Computed properties of MgRuIrAl (F-43m)

MgRuIrAl was built from MgRuIrSn (F-43m) by replacing Sn by Al.

How was it computed?
r2SCAN: meta-GGA DFT (our DFT code), gave the structure
HSE06: hybrid DFT (our DFT code), relaxed for itself

Computing times, on virtual CPUs of a shared AMD EPYC server
Method | k-points | One run
r2SCAN (our DFT code) | 10×10×10 | 20 s on 1 CPU
TM (VASP) | 10×10×10 | not given
r2SCAN+SOC (our DFT code) | 10×10×10 | 28 s on 1 CPU
HSE06 (our DFT code) | 8×8×8 | 39 s on 2 CPUs
PBEsol+DMFT (w2dynamics) | 18×18×18 | not given
One run is the wall time to compute the 4-atom cell from scratch, at fixed geometry with those k-points, plus any analysis of its bands, orbitals and charges, which differs between methods. DMFT's k-points and times are for primitive cells, which can have fewer atoms, and one run covers its bands and all the iterations of its loop.

The plasma energy is the unscreened one, from the bands' slopes on the Fermi surface, which was sampled on a fine grid of its own, and not on the k-mesh. It is not the plasmon's energy, which is shifted by transitions between bands. Among metals that have been measured, Drude fits to optical data mostly come within 10% of such values for simple and noble metals. They are up to about 40% lower for transition metals and their compounds, and lower still for strongly correlated ones. Spin-orbit coupling can matter with Ir: in tests on metals with 5d elements, it lowered the plasma energy by 5% typically and 17% at most. The resistivity is only the part that phonons cause in a perfect, ordered crystal, by the Boltzmann equation with harmonic phonons and no thermal expansion. In tests, half of 74 compounds measured 1.1 to 2 times r2SCAN's value, or 1.2 to 2.1 times PBEsol's, in part from their defects. A quarter measured more, carbides often several times as much, and a few about a third less than was computed. Spin-orbit coupling is left out, and can matter with Ir: in tests with Ta, W, Re, Ir and Pt, leaving it out put the resistivity 4 to 36% low. HSE06 tends to make a metal's bands too wide and its moments too large, so a GGA is often nearer to measurement.

Where are the atoms?
data_MgRuIrAl
_symmetry_space_group_name_H-M 'F-43m'
_symmetry_Int_Tables_number 216
_cell_length_a 6.063
_cell_length_b 6.063
_cell_length_c 6.063
_cell_angle_alpha 90
_cell_angle_beta 90
_cell_angle_gamma 90
loop_
_atom_site_label
_atom_site_fract_x
_atom_site_fract_y
_atom_site_fract_z
Mg1 0 0 0
Ru1 0.25 0.25 0.25
Al1 0 0 0.5
Ir1 0.25 0.25 0.75

What does the calculation predict?
Property | r2SCAN | HSE06
Formation energy (eV/atom) | −0.500 | −0.571
Volume per atom (Å³) | 13.93 | 13.84
Resistivity from phonons at 300 K (mean over directions), in μΩ cm | 9.47 | n/a
Drude plasma energy (mean over directions), in eV | 7.44 | n/a

It has no band gap in r2SCAN, and the states at the Fermi level are mainly Ru d and Ir d. It has none in HSE06 either. Dynamical mean-field theory (PBEsol+DMFT in w2dynamics; U = 4.7 eV and J = 0.62 eV on Ru d) describes the paramagnet at 600 K. Such results depend on U and J. The paramagnet is a Fermi liquid. It has a mass enhancement of 1.2 and no large unscreened d moment.

What is known of its stability?
At 0 K, r2SCAN finds no imaginary vibration in a supercell of 256 atoms.